BiHf5N4 (C2/m)

BiHf5N4 was derived from ScHf5N4 (C2/m) by replacing Sc by Bi.

Structure relaxed by r2SCAN in the program VASP. Relaxed separately: PBEsol (VASP) and the machine-learned potential PET-OMat-S.

Computing times, on virtual CPUs of a shared Intel Xeon server
Method | k-points | One run
r2SCAN (VASP) | 10×5×10 | not given
r2SCAN (GPAW) | 10×5×10 | 34 min on 8 CPUs
PBEsol (VASP) | 10×5×10 | not given
TM (VASP) | 10×5×10 | not given
PET-OMat-S | n/a | under 1 s on 1 CPU
One run is the wall time to compute the 10-atom cell from scratch, at fixed geometry with those k-points, plus any analysis of its bands, orbitals and charges, which differs between methods.

An atom moved by 2.0 Å as the cell relaxed, so its bonds may not be those that it was built with. The cell's proportions changed by 28% as it relaxed. A machine-learned potential finds that this structure, once disturbed, distorts and gains at least 18 meV per atom. The density of states is a broadened average over interpolated bands, and can be 20% or more from the value at the Fermi level itself.

The crystal is monoclinic (C2/m). Its primitive cell in POSCAR format:
BiHf5N4
1.0
0 3.1556 0
-1.508 0 5.9885
8.3165 -1.5778 0.4625
N Bi Hf
4 1 5
Direct
0.1934 0.1029 0.3867
0.8066 0.8971 0.6133
0.4117 0.4565 0.8234
0.5883 0.5435 0.1766
0 0 0
0 0.5 0
0.3274 0.6676 0.6548
0.6726 0.3324 0.3452
0.3259 0.1574 0.6519
0.6741 0.8426 0.3481

At 0 K, PET-OMat-S finds it unstable, with imaginary vibration at the zone centre (down to 37i cm⁻¹).

Method | Formation energy (eV/atom) | Volume per atom (Å³) | Bulk modulus (GPa) | Density of states at E_F (states/eV per atom)
r2SCAN | −1.346 | 15.94 | n/a | 0.40
PBEsol | −1.296 | 15.67 | n/a | 0.47
PET-OMat-S | −1.188 | 16.13 | 167 | n/a

It has no band gap in r2SCAN, and the states at the Fermi level are mainly Hf d.